Relaxed structures: HfSiO4

In HfSiO4, a fraction x of the Si atoms was replaced by Sn. Every composition used one cell of 12 atoms with 2 of these sites, and the atoms and the lattice relaxed.

Hf2SnSiO8 (I-4m2), relaxed in r2SCAN (VASP):
{"group": "I-4m2", "cell": {"a": 6.679, "c": 6.377}, "sites": [["Hf", "2a", 0, 0, 0], ["Hf", "2c", 0, 0.5, 0.25], ["O", "8i", 0, 0.1823, 0.3268], ["O", "8i", 0, 0.3047, 0.9693], ["Si", "2b", 0, 0, 0.5], ["Sn", "2d", 0, 0.5, 0.75]]}

Hf2SnSiO8 (I-4m2), relaxed in revTPSS (VASP):
{"group": "I-4m2", "cell": {"a": 6.72, "c": 6.403}, "sites": [["Hf", "2a", 0, 0, 0], ["Hf", "2c", 0, 0.5, 0.25], ["O", "8i", 0, 0.1817, 0.3252], ["O", "8i", 0, 0.3048, 0.9723], ["Si", "2b", 0, 0, 0.5], ["Sn", "2d", 0, 0.5, 0.75]]}

HfSnO4 (I41/amd), unstable to distortion according to a learned potential, relaxed in r2SCAN (VASP):
{"group": "I4_1/amd", "origin": 2, "cell": {"a": 6.735, "c": 6.829}, "sites": [["Hf", "4b", 0, 0.25, 0.375], ["O", "16h", 0, 0.0576, 0.6642], ["Sn", "4a", 0, 0.25, 0.875]]}

HfSnO4 (I41/amd), unstable to distortion according to a learned potential, relaxed in revTPSS (VASP):
{"group": "I4_1/amd", "origin": 2, "cell": {"a": 6.771, "c": 6.863}, "sites": [["Hf", "4b", 0, 0.25, 0.375], ["O", "16h", 0, 0.059, 0.6598], ["Sn", "4a", 0, 0.25, 0.875]]}
